Crystal record: AgZn2InSe4 (Cm)

The starting structure is that of CdZnTe2 (R3m), with Cd replaced by equal parts of Ag and In and Te replaced by Se in one ordered arrangement.

Method
The DFT code relaxed the cell in PBE, with the DFT code's soft PAW datasets, plane waves to 420 eV, Gaussian smearing of 0.02 eV. A copy was also relaxed with the machine-learned potential MACE-MPA-0 and r2SCAN.

Computing times, on virtual CPUs of a shared Intel Xeon (Granite Rapids) server
Method | k-points | One run
PBE | 6×6×4 | 3.5 min on 2 CPUs
r2SCAN | 6×6×4 | 2.9 min on 1 CPU
MACE-MPA-0 | n/a | under 1 s on 1 CPU
One run is the wall time to compute the 8-atom cell from scratch, at fixed geometry with those k-points, plus any analysis of its bands, orbitals and charges, which differs between methods.

Structure
The crystal is monoclinic (Cm). Its primitive cell in extended XYZ format, in Å:
8
Lattice="7.0054 -2.0864 0.0396 7.0054 2.0864 0.0396 -1.2338 0 7.1588" pbc="T T T"
Zn 2.6 0 5.364
Zn 10.211 0 1.88
Se 10.209 0 6.771
Se 0.194 0 4.903
Se 3.681 0 3.114
Se 7.719 0 1.458
Ag 6.212 0 3.689
In -1.151 0 7.081

Zn has 4 Se at 2.45 to 2.58 Å; In has 4 Se at 2.56 to 2.68 Å; Ag has 4 Se at 2.59 to 2.69 Å.

Properties
Property | PBE | MACE-MPA-0 | r2SCAN
Band gap (eV) | 0.00 | n/a | 0.46
Formation energy (eV/atom) | −0.533 | −0.546 | −0.654
Volume per atom (Å³) | 26.18 | 26.32 | 25.30
Bulk modulus (GPa) | n/a | 48 | n/a

It has no band gap in PBE.

Stability
At 0 K, MACE-MPA-0 finds no imaginary vibration in a supercell of 64 atoms.